Relaxed structures: MgZn2O3

In MgZn2O3, every Zn atom was replaced by Cu, Cd, Sn or Hg. Each began in the structure of MgZn2O3, and the atoms and the lattice relaxed within its symmetry.

MgZn2O3 (Cmc21), relaxed in AM05 (SIESTA):
{"group": "Cmc2_1", "cell": {"a": 9.788, "b": 5.655, "c": 5.183}, "sites": [["Mg", "4a", 0, 0.3282, 0.0007], ["O", "4a", 0, 0.3356, 0.6155], ["O", "8b", 0.1676, 0.1632, 0.1193], ["Zn", "8b", 0.1673, 0.1689, 0.5021]]}

MgCu2O3 (Cmc21), spin-polarized, relaxed in PBEsol (VASP):
{"group": "Cmc2_1", "cell": {"a": 9.467, "b": 5.509, "c": 5.271}, "sites": [["Cu", "8b", 0.1681, 0.1713, 0.4928], ["Mg", "4a", 0, 0.3259, 0.9952], ["O", "4a", 0, 0.3386, 0.6223], ["O", "8b", 0.1697, 0.1569, 0.1279]]}

MgCu2O3 (Cmc21), spin-polarized, relaxed in AM05 (SIESTA) (doubtful):
{"group": "Cmc2_1", "cell": {"a": 9.625, "b": 5.507, "c": 5.268}, "sites": [["Cu", "8b", 0.1714, 0.1746, 0.5053], ["Mg", "4a", 0, 0.3231, 0.0058], ["O", "4a", 0, 0.335, 0.3838], ["O", "8b", 0.1693, 0.154, 0.8704]]}

MgCd2O3 (Cmc21), relaxed in PBEsol (VASP):
{"group": "Cmc2_1", "cell": {"a": 10.539, "b": 6.077, "c": 5.476}, "sites": [["Cd", "8b", 0.1628, 0.1725, 0.4918], ["Mg", "4a", 0, 0.3386, 0.0006], ["O", "4a", 0, 0.3635, 0.3595], ["O", "8b", 0.1537, 0.1786, 0.8987]]}

MgSn2O3 (Cmc21), relaxed in PBEsol (VASP):
{"group": "Cmc2_1", "cell": {"a": 14.402, "b": 5.512, "c": 5.115}, "sites": [["Mg", "4a", 0, 0.3006, 0.0083], ["O", "4a", 0, 0.3492, 0.3989], ["O", "8b", 0.1081, 0.1294, 0.8745], ["Sn", "8b", 0.1438, 0.2204, 0.4923]]}

MgHg2O3 (Cmc21), relaxed in AM05 (SIESTA):
{"group": "Cmc2_1", "cell": {"a": 10.652, "b": 6.384, "c": 5.338}, "sites": [["Hg", "8b", 0.1606, 0.1685, 0.5277], ["Mg", "4a", 0, 0.3345, 0], ["O", "4a", 0, 0.3775, 0.6328], ["O", "8b", 0.1534, 0.1744, 0.0854]]}

MgSn2O3 (Cmc21), held on the lattice of MgZn2O3, relaxed in PBEsol (VASP):
{"group": "Cmc2_1", "cell": {"a": 9.739, "b": 5.623, "c": 5.196}, "sites": [["Mg", "4a", 0, 0.2642, 0.9619], ["O", "4a", 0, 0.4663, 0.2558], ["O", "8b", 0.1723, 0.1442, 0.0854], ["Sn", "8b", 0.1399, 0.2283, 0.4853]]}

MgSn2O3 (Cmc21), held on the lattice of MgZn2O3, relaxed in AM05 (SIESTA):
{"group": "Cmc2_1", "cell": {"a": 9.787, "b": 5.654, "c": 5.185}, "sites": [["Mg", "4a", 0, 0.2612, 0.96], ["O", "4a", 0, 0.4676, 0.2529], ["O", "8b", 0.1709, 0.1405, 0.0854], ["Sn", "8b", 0.1397, 0.233, 0.4876]]}
